Relaxed structures: TiWO5

In TiWO5, every Ti atom was replaced by Nb, Sn or Hf. Each began in the structure of TiWO5, and the atoms and the lattice relaxed within its symmetry.

TiWO5 (Pmc21), unstable to distortion according to a learned potential, relaxed in PBEsol:
{"group": "Pmc2_1", "cell": {"a": 3.366, "b": 11.855, "c": 5.602}, "sites": [["O", "2a", 0, 0.1554, 0.8043], ["O", "2a", 0, 0.3626, 0.1634], ["O", "2b", 0.5, 0.0167, 0.4754], ["O", "2b", 0.5, 0.2611, 0.4786], ["O", "2b", 0.5, 0.4873, 0.5213], ["Ti", "2b", 0.5, 0.0934, 0.7508], ["W", "2b", 0.5, 0.3801, 0.3062]]}

NbWO5 (Pmc21), unstable to distortion according to a learned potential, relaxed in PBEsol:
{"group": "Pmc2_1", "cell": {"a": 3.604, "b": 11.945, "c": 5.68}, "sites": [["Nb", "2b", 0.5, 0.1072, 0.6439], ["O", "2a", 0, 0.1346, 0.7488], ["O", "2a", 0, 0.377, 0.2662], ["O", "2b", 0.5, 0.0199, 0.3846], ["O", "2b", 0.5, 0.2543, 0.4967], ["O", "2b", 0.5, 0.4853, 0.6039], ["W", "2b", 0.5, 0.3944, 0.356]]}

SnWO5 (Pmc21), relaxed in PBEsol:
{"group": "Pmc2_1", "cell": {"a": 3.428, "b": 11.957, "c": 5.461}, "sites": [["O", "2a", 0, 0.1545, 0.8421], ["O", "2a", 0, 0.3559, 0.1937], ["O", "2b", 0.5, 0.0622, 0.3778], ["O", "2b", 0.5, 0.2908, 0.5561], ["O", "2b", 0.5, 0.4877, 0.9788], ["Sn", "2b", 0.5, 0.0895, 0.7316], ["W", "2b", 0.5, 0.3852, 0.3199]]}

HfWO5 (Pmc21), held on the lattice of TiWO5, relaxed in PBEsol:
{"group": "Pmc2_1", "cell": {"a": 3.366, "b": 11.854, "c": 5.603}, "sites": [["Hf", "2b", 0.5, 0.0991, 0.7473], ["O", "2a", 0, 0.1687, 0.8478], ["O", "2a", 0, 0.3581, 0.1729], ["O", "2b", 0.5, 0.0423, 0.4222], ["O", "2b", 0.5, 0.277, 0.5137], ["O", "2b", 0.5, 0.4965, 0.9891], ["W", "2b", 0.5, 0.3835, 0.307]]}
